Relaxed structures: ZrAl2

In ZrAl2, one Al atom in 24 (site 1 of 2) was replaced by Si or Cd. All runs used one cell of 36 atoms, in which the atoms and the lattice relaxed.

ZrAl2 (P63/mmc), relaxed in r2SCAN (VASP):
{"group": "P6_3/mmc", "cell": {"a": 5.275, "c": 8.74}, "sites": [["Al", "2a", 0, 0, 0], ["Al", "6h", 0.1706, 0.3413, 0.25], ["Zr", "4f", "1/3", "2/3", 0.5647]]}

Si substituting for Al (site 1 of 2) in ZrAl2 (P63/mmc), 1 in 24, relaxed in r2SCAN (VASP):
{"group": "Amm2", "cell": {"a": 8.719, "b": 15.793, "c": 9.114}, "sites": [["Al", "2b", 0.5, 0, 0.8293], ["Al", "4c", 0.2498, 0, 0], ["Al", "4d", 0, 0.081, 0.414], ["Al", "4d", 0, 0.0851, 0.9148], ["Al", "4d", 0, 0.1669, 0.6705], ["Al", "4d", 0, 0.2481, 0.9146], ["Al", "4e", 0.5, 0.0814, 0.5852], ["Al", "4e", 0.5, 0.0851, 0.0856], ["Al", "4e", 0.5, 0.1667, 0.3295], ["Al", "4e", 0.5, 0.2481, 0.0855], ["Al", "8f", 0.2499, 0.1666, 0.4999], ["Si", "2a", 0, 0, 0.1715], ["Zr", "4c", 0.1851, 0, 0.6668], ["Zr", "4c", 0.3122, 0, 0.3322], ["Zr", "8f", 0.1848, 0.1655, 0.1666], ["Zr", "8f", 0.3137, 0.1665, 0.834]]}

Si substituting for Al (site 1 of 2) in ZrAl2 (P63/mmc), 1 in 24, relaxed in PBEsol (VASP):
{"group": "Amm2", "cell": {"a": 8.688, "b": 15.731, "c": 9.078}, "sites": [["Al", "2b", 0.5, 0, 0.8292], ["Al", "4c", 0.2498, 0, 0.0001], ["Al", "4d", 0, 0.081, 0.4139], ["Al", "4d", 0, 0.0851, 0.9149], ["Al", "4d", 0, 0.1669, 0.6707], ["Al", "4d", 0, 0.248, 0.9146], ["Al", "4e", 0.5, 0.0813, 0.5852], ["Al", "4e", 0.5, 0.0852, 0.0856], ["Al", "4e", 0.5, 0.1667, 0.3294], ["Al", "4e", 0.5, 0.2481, 0.0856], ["Al", "8f", 0.2499, 0.1666, 0.4999], ["Si", "2a", 0, 0, 0.1715], ["Zr", "4c", 0.185, 0, 0.6668], ["Zr", "4c", 0.312, 0, 0.3321], ["Zr", "8f", 0.1846, 0.1654, 0.1665], ["Zr", "8f", 0.3138, 0.1665, 0.834]]}

Cd substituting for Al (site 1 of 2) in ZrAl2 (P63/mmc), 1 in 24, relaxed in r2SCAN (VASP):
{"group": "Amm2", "cell": {"a": 8.76, "b": 15.867, "c": 9.159}, "sites": [["Al", "2b", 0.5, 0, 0.8291], ["Al", "4c", 0.2511, 0, 0.9982], ["Al", "4d", 0, 0.0816, 0.417], ["Al", "4d", 0, 0.0857, 0.9122], ["Al", "4d", 0, 0.1671, 0.6702], ["Al", "4d", 0, 0.248, 0.9146], ["Al", "4e", 0.5, 0.0814, 0.5855], ["Al", "4e", 0.5, 0.0853, 0.0856], ["Al", "4e", 0.5, 0.1667, 0.3292], ["Al", "4e", 0.5, 0.2479, 0.0854], ["Al", "8f", 0.25, 0.1667, 0.4996], ["Cd", "2a", 0, 0, 0.1712], ["Zr", "4c", 0.1853, 0, 0.6669], ["Zr", "4c", 0.3182, 0, 0.336], ["Zr", "8f", 0.187, 0.1686, 0.1665], ["Zr", "8f", 0.3152, 0.1667, 0.8334]]}

Cd substituting for Al (site 1 of 2) in ZrAl2 (P63/mmc), 1 in 24, relaxed in PBEsol (VASP):
{"group": "Amm2", "cell": {"a": 8.729, "b": 15.799, "c": 9.119}, "sites": [["Al", "2b", 0.5, 0, 0.8292], ["Al", "4c", 0.2509, 0, 0.9986], ["Al", "4d", 0, 0.0815, 0.4166], ["Al", "4d", 0, 0.0857, 0.9124], ["Al", "4d", 0, 0.1671, 0.6703], ["Al", "4d", 0, 0.248, 0.9145], ["Al", "4e", 0.5, 0.0814, 0.5856], ["Al", "4e", 0.5, 0.0853, 0.0857], ["Al", "4e", 0.5, 0.1667, 0.3291], ["Al", "4e", 0.5, 0.2479, 0.0854], ["Al", "8f", 0.25, 0.1666, 0.4996], ["Cd", "2a", 0, 0, 0.1712], ["Zr", "4c", 0.1852, 0, 0.6669], ["Zr", "4c", 0.3182, 0, 0.336], ["Zr", "8f", 0.1868, 0.1685, 0.1664], ["Zr", "8f", 0.3153, 0.1667, 0.8334]]}
